Relaxed structures: YScInN3

The amount of Cd in YScInN3 was varied, by putting it in place of one In atom (site 2 of 2) in cells of 36 and 24 atoms. In each cell the atoms and the lattice relaxed.

YScInN3 (C2/m), relaxed in LDA (CP2K):
{"group": "C2/m", "cell": {"a": 10.286, "b": 4.648, "c": 6.601, "beta": 108.63}, "sites": [["In", "2a", 0, 0, 0], ["In", "2c", 0, 0, 0.5], ["N", "2b", 0, 0.5, 0], ["N", "2d", 0, 0.5, 0.5], ["N", "4i", 0.1698, 0, 0.8435], ["N", "4i", 0.1768, 0, 0.327], ["Sc", "4i", 0.1692, 0.5, 0.8372], ["Y", "4i", 0.1646, 0.5, 0.3293]]}

Cd substituting for In (site 2 of 2) in YScInN3 (C2/m), 16.7% Cd, relaxed in r2SCAN (VASP):
36
Lattice="3.1118 -2.36 6.3445 -2.109 4.7215 6.3623 -5.2209 -7.0815 0.0168" pbc="T T T"
In -0.004 0.001 0.007
Sc -2.105 -2.354 1.051
N -4.023 -7.082 2.055
Y -4.202 -4.732 2.114
N -1.06 -2.454 3.166
Cd -1.055 0 3.181
Y -3.152 -7.082 4.27
N -3.255 -4.726 4.298
Y -3.128 -2.349 4.265
N -3.307 0.001 4.323
Sc -5.225 -4.727 5.327
Sc -0.005 -2.355 5.316
N -0.025 -4.737 5.358
N -5.242 -2.352 5.369
N 0.011 0.014 5.417
N -2.122 -7.085 6.373
In -2.109 -4.721 6.362
N -2.097 -2.356 6.351
In -2.105 -0.001 6.355
N -2.109 2.361 6.362
N 0.992 -2.374 7.289
N -4.194 -4.704 7.366
Sc -4.218 -2.361 7.402
N -4.197 -0.007 7.372
Sc 1.008 -0.004 7.391
N -0.963 -4.715 8.426
N -0.967 -0.006 8.437
Y -1.066 -2.359 8.453
Y -1.088 2.371 8.457
In -3.166 -4.713 9.547
N -3.164 -2.36 9.543
In -3.161 -0.006 9.539
N -3.158 -6.987 9.557
Y -0.018 -0.009 10.612
N -0.139 2.368 10.632
Sc -2.11 -2.359 11.683

Cd substituting for In (site 2 of 2) in YScInN3 (C2/m), 16.7% Cd, relaxed in PBEsol (Quantum ESPRESSO):
36
Lattice="3.0843 -2.3408 6.3038 -2.095 4.6833 6.3239 -5.1796 -7.0244 0.0189" pbc="T T T"
In -0.004 0 0.007
Sc -2.092 -2.333 1.046
N -3.976 -7.024 2.049
Y -4.169 -4.695 2.102
N -1.053 -2.433 3.147
Cd -1.048 0 3.162
Y -3.128 -7.025 4.245
Y -3.105 -2.329 4.24
N -3.25 -4.688 4.27
N -3.298 0.001 4.294
Sc -5.183 -4.691 5.296
N -0.021 -4.699 5.33
N -5.198 -2.333 5.344
Sc -0.005 -2.334 5.281
N 0.014 0.013 5.386
N -2.107 -7.028 6.334
In -2.095 -4.682 6.323
N -2.083 -2.337 6.312
In -2.091 0 6.316
N -2.095 2.342 6.324
N 0.976 -2.354 7.241
N -4.17 -4.666 7.317
N -4.172 -0.008 7.323
Sc 0.994 -0.006 7.347
Sc -4.188 -2.342 7.356
N -0.94 -4.677 8.376
Y -1.062 -2.34 8.401
N -0.943 -0.005 8.387
Y -1.084 2.353 8.404
N -3.137 -6.931 9.499
In -3.146 -4.674 9.489
N -3.143 -2.341 9.485
In -3.14 -0.008 9.481
Y -0.022 -0.01 10.548
N -0.163 2.348 10.565
Sc -2.097 -2.339 11.614

Cd substituting for In (site 2 of 2) in YScInN3 (C2/m), 16.7% Cd, relaxed in LDA (CP2K):
36
Lattice="3.0604 -2.3216 6.263 -2.083 4.6448 6.285 -5.1431 -6.9662 0.0207" pbc="T T T"
In -0.005 0 0.01
Sc -2.081 -2.312 1.039
N -3.942 -6.967 2.043
Y -4.142 -4.657 2.092
N -1.047 -2.407 3.129
Cd -1.041 0 3.142
Y -3.107 -6.967 4.22
N -3.237 -4.649 4.241
Y -3.084 -2.309 4.214
N -3.284 0.001 4.262
Sc -0.005 -2.315 5.246
Sc -5.145 -4.653 5.266
N -0.014 -4.659 5.298
N -5.155 -2.313 5.316
N 0.02 0.014 5.352
N -2.094 -6.97 6.295
In -2.083 -4.644 6.284
N -2.072 -2.317 6.273
In -2.078 0.001 6.275
N -2.083 2.323 6.285
N 0.957 -2.334 7.196
N -4.152 -4.628 7.27
Sc -4.163 -2.323 7.309
N -4.154 -0.008 7.275
Sc 0.982 -0.006 7.301
N -0.929 -4.638 8.328
Y -1.059 -2.32 8.348
N -0.931 -0.004 8.337
Y -1.081 2.334 8.352
N -3.119 -6.88 9.44
In -3.127 -4.634 9.431
N -3.124 -2.321 9.427
In -3.122 -0.008 9.422
Y -0.024 -0.01 10.481
N -0.174 2.328 10.495
Sc -2.086 -2.32 11.544

Cd substituting for In (site 2 of 2) in YScInN3 (C2/m), 25% Cd, relaxed in r2SCAN (VASP):
24
Lattice="5.2215 -2.3584 -0.0181 3.1125 2.3612 6.3577 -2.1107 -4.7179 6.3739" pbc="T T T"
N 1.2 -0.001 2.047
Cd 4.167 -2.358 3.169
Y 2.089 -4.709 4.255
N 1.911 -2.356 4.31
Y 2.081 -0.008 4.253
Sc -0.005 -2.351 5.332
Sc 5.218 -0.006 5.309
N -0.018 -4.718 5.376
N 5.224 -2.357 5.408
N 3.111 -4.717 6.356
In 3.113 -2.353 6.354
N 3.112 0.002 6.357
In 3.111 2.357 6.361
N 6.222 0.002 7.288
Sc 1.005 -4.724 7.398
N 1.019 -2.357 7.355
Sc 6.227 -2.349 7.388
N 4.265 -2.354 8.432
Y 4.134 -4.725 8.457
Y 4.143 0.012 8.462
N 2.058 -4.625 9.545
In 2.057 -2.357 9.544
N 2.055 -0.089 9.544
N 5.07 -4.718 10.638

Cd substituting for In (site 2 of 2) in YScInN3 (C2/m), 25% Cd, relaxed in PBEsol (Quantum ESPRESSO):
24
Lattice="5.1794 -2.3387 -0.0193 3.0857 2.3413 6.3159 -2.0958 -4.6793 6.3341" pbc="T T T"
N 1.205 -0.001 2.038
Cd 4.132 -2.339 3.148
Y 2.07 -4.669 4.228
Y 2.063 -0.009 4.225
N 1.879 -2.337 4.278
N -0.013 -4.68 5.347
Sc -0.006 -2.329 5.3
Sc 5.175 -0.008 5.271
N 5.186 -2.339 5.375
N 3.084 -4.678 6.315
In 3.085 -2.334 6.313
N 3.085 0.001 6.316
In 3.085 2.337 6.318
N 6.164 0.003 7.237
Sc 0.995 -4.689 7.35
N 1.002 -2.338 7.302
Sc 6.175 -2.328 7.341
Y 4.098 -4.687 8.402
N 4.245 -2.335 8.38
Y 4.107 0.012 8.406
N 2.04 -4.59 9.485
In 2.037 -2.338 9.483
N 2.035 -0.086 9.481
N 5.009 -4.68 10.566

Cd substituting for In (site 2 of 2) in YScInN3 (C2/m), 25% Cd, relaxed in LDA (CP2K):
24
Lattice="5.1426 -2.3203 -0.0208 3.0617 2.3226 6.2725 -2.0828 -4.6426 6.2924" pbc="T T T"
N 1.203 -0.001 2.028
Cd 4.102 -2.32 3.126
Y 2.056 -4.631 4.198
N 1.858 -2.319 4.244
Y 2.048 -0.01 4.196
Sc 5.137 -0.01 5.233
N -0.007 -4.643 5.312
Sc -0.007 -2.309 5.267
N 5.156 -2.321 5.339
N 3.06 -4.642 6.272
In 3.062 -2.316 6.269
N 3.061 0.001 6.272
In 3.061 2.318 6.275
N 6.109 0.003 7.185
Sc 0.985 -4.654 7.298
N 0.985 -2.32 7.252
Sc 6.128 -2.308 7.291
Y 4.065 -4.652 8.345
N 4.218 -2.317 8.327
Y 4.074 0.013 8.349
N 2.023 -4.563 9.421
In 2.02 -2.32 9.418
N 2.017 -0.077 9.416
N 4.964 -4.644 10.49
